Relaxed structures: EuSrTi2O6

Biaxial strain was applied to EuSrTi2O6 in the (100) plane. Positive strain is tensile. The atoms and the rest of the lattice relaxed, so that the only stress is the imposed one.

EuSrTi2O6 (I-42m), -1% biaxial strain in the (100) plane, spin-polarized, relaxed in PBEsol (VASP):
{"group": "I222", "cell": {"a": 5.402, "b": 5.498, "c": 7.763}, "sites": [["Eu", "2c", 0, 0, 0.5], ["O", "2b", 0, 0.5, 0.5], ["O", "2d", 0, 0.5, 0], ["O", "8k", 0.2093, 0.2101, 0.2552], ["Sr", "2a", 0, 0, 0], ["Ti", "4j", 0, 0.5, 0.2501]]}

EuSrTi2O6 (I-42m), +1% biaxial strain in the (100) plane, spin-polarized, relaxed in PBEsol (VASP):
{"group": "I222", "cell": {"a": 5.416, "b": 5.511, "c": 7.92}, "sites": [["Eu", "2c", 0, 0, 0.5], ["O", "2b", 0, 0.5, 0.5], ["O", "2d", 0, 0.5, 0], ["O", "8k", 0.2078, 0.2085, 0.7446], ["Sr", "2a", 0, 0, 0], ["Ti", "4j", 0, 0.5, 0.2501]]}

EuSrTi2O6 (I-42m), +2% biaxial strain in the (100) plane, spin-polarized, relaxed in PBEsol (VASP):
{"group": "I222", "cell": {"a": 5.378, "b": 5.566, "c": 7.998}, "sites": [["Eu", "2c", 0, 0, 0.5], ["O", "2b", 0, 0.5, 0.5], ["O", "2d", 0, 0.5, 0], ["O", "8k", 0.2069, 0.2083, 0.7444], ["Sr", "2a", 0, 0, 0], ["Ti", "4j", 0, 0.5, 0.2501]]}

EuSrTi2O6 (I-42m), +2% biaxial strain in the (100) plane, other dimensions held, spin-polarized, relaxed in PBEsol (VASP):
{"group": "I222", "cell": {"a": 5.456, "b": 5.566, "c": 7.998}, "sites": [["Eu", "2c", 0, 0, 0.5], ["O", "2b", 0, 0.5, 0.5], ["O", "2d", 0, 0.5, 0], ["O", "8k", 0.2094, 0.21, 0.7445], ["Sr", "2a", 0, 0, 0], ["Ti", "4j", 0, 0.5, 0.2501]]}
